Relaxed structures: PdTe2

Films of PdTe2 with (11-20) faces were cut to different thicknesses. Each has the bulk's composition, and bare surfaces. The in-plane lattice was held at the bulk's, and all atoms relaxed.

The (11-20) surface of PdTe2 (P-3m1), 4.0 Å film, relaxed in PBEsol:
6
Lattice="5.0892 0 0 0 6.991 0 0 0 15.0177" pbc="T T F"
Te 3.539 1.479 6.619
Te 1.55 5.512 6.619
Pd 0 3.496 6.946
Pd 0 0 8.072
Te 1.55 2.016 8.398
Te 3.539 4.975 8.398

The (11-20) surface of PdTe2 (P-3m1), 6.1 Å film, relaxed in PBEsol:
9
Lattice="5.0892 0 0 0 6.991 0 0 0 17.0354" pbc="T T F"
Te 3.762 1.269 6.602
Te 1.327 5.722 6.602
Pd 0 3.496 6.701
Pd 0 0 8.518
Te 1.544 2.251 8.518
Te 3.545 4.74 8.518
Pd 0 3.496 10.334
Te 3.762 1.269 10.433
Te 1.327 5.722 10.433

The (11-20) surface of PdTe2 (P-3m1), 8.1 Å film, relaxed in PBEsol:
12
Lattice="5.0892 0 0 0 6.991 0 0 0 19.0531" pbc="T T F"
Te 4.043 1.086 6.44
Te 1.046 5.905 6.44
Pd 0 3.496 6.687
Pd 0 0 8.62
Te 1.453 2.292 8.551
Te 3.636 4.699 8.551
Pd 0 3.496 10.433
Te 3.636 1.203 10.502
Te 1.453 5.788 10.502
Pd 0 0 12.366
Te 1.046 2.409 12.613
Te 4.043 4.582 12.613

The (11-20) surface of PdTe2 (P-3m1), 10.1 Å film, relaxed in PBEsol:
15
Lattice="5.0892 0 0 0 6.991 0 0 0 21.0708" pbc="T T F"
Te 3.936 1.164 6.522
Te 1.153 5.827 6.522
Pd 0 3.496 6.735
Te 1.455 2.296 8.538
Te 3.634 4.695 8.538
Pd 0 0 8.584
Te 3.73 1.209 10.535
Pd 0 3.496 10.535
Te 1.36 5.782 10.535
Pd 0 0 12.487
Te 1.455 2.296 12.533
Te 3.634 4.695 12.533
Pd 0 3.496 14.336
Te 3.936 1.164 14.549
Te 1.153 5.827 14.549
